Trigonal Cu2BiMn3O8 from first principles

The starting structure is that of Li2Mn3SbO8 (P31c), with Li replaced by Cu, and Sb replaced by Bi.

VASP relaxed the atoms and the lattice in PBE+U, with PBE PAW potentials (O, Mn_pv, Cu, Bi), a 520 eV cutoff, Gaussian smearing of 0.05 eV, U = 3.9 eV on Mn d and 4×4×2 k-points along the computed cell's own vectors. r2SCAN was run once at that geometry, with no U, from the same starting spins. The spins are collinear and spin–orbit coupling is left out, so no moment has an orbital part. An atom's moment is the part within a sphere round it, so the atoms' moments needn't add up to the cell's. In a test, such moments on V to Ni lay typically 0.2 to 0.4 μB from measured ordered moments. In a test, a search of spin orders like the one below ended with antiparallel spins for three in four known antiferromagnets, and with parallel ones for seven in eight ferromagnets.

Computing times, on virtual CPUs of a shared Intel Xeon server
Method | k-points | Work | Runs | Total CPU time
PBE+U (VASP) | 4×4×2 | 1 cell of 28 atoms, relaxed | 6 | 4.9 h
r2SCAN (VASP) | 4×4×2 | 1 cell of 28 atoms, fixed geometry | 1 | 67 min
A total includes any relaxation, mostly from another method's geometry, and further runs for band edges, spin states, other properties or references, whose cells and meshes can differ.

In a metal, r2SCAN tends to overstate moments. The PBE+U formation energy is against the pure elements, each relaxed by the same method but with no U on Mn. It includes the fitted corrections of Wang et al. (2021) that the Materials Project uses: −0.687 eV for each O and −1.668 eV for each Mn. In a test on known compounds, such values lay typically 0.05 eV per atom from measured enthalpies, and over 0.18 in one case of ten. It doesn't show whether the crystal is stable against other compounds.

Net spin moment of the 28-atom cell: PBE+U gives 20.00 μB, r2SCAN gives 20.00 μB
Formation energy: PBE+U gives −1.579 eV/atom
Volume: PBE+U gives 12.39 Å³ per atom

In PBE+U the state given has antiparallel spins that don't cancel, and no gap or one of under 0.1 eV. Its spins started with sizes of 5 μB on Mn and 1 μB on Cu. The crystal was first relaxed from a start with parallel spins, and two other patterns of signs were then tried at that geometry. The first state is the one given. The nearest other had antiparallel spins that don't cancel, with a net moment of 5.56 μB for this cell, and lay 47 meV per atom of Cu or Mn above it. An order that wasn't tried may lie lower. The relaxation kept the symmetry of the atoms and their starting spins. Any distortions of under 0.02 Å were then averaged out.

The crystal is trigonal, P31c (No. 159), with a = 6.144 Å, c = 10.615 Å. These and the sites are of the conventional cell, and the computed one has 28 atoms.

Element | Site | Position | Spin moment in PBE+U (μB) | Spin moment in r2SCAN (μB)
O | 6c | 0.3014, 0.1725, 0.1097 | −0.12 | −0.06
O | 6c | 0.0223, 0.4920, 0.3304 | −0.16 | −0.10
O | 2b | 1/3, 2/3, 0.1292 | −0.13 | −0.03
O | 2a | 0, 0, 0.3096 | −0.14 | −0.10
Mn | 6c | 0.1675, 0.3383, 0.2188 | 3.90 | 3.64
Cu | 2b | 2/3, 1/3, 0.3521 | −0.45 | −0.40
Cu | 2a | 0, 0, 0.4865 | −0.37 | −0.29
Bi | 2b | 1/3, 2/3, 0.4999 | 0.02 | 0.04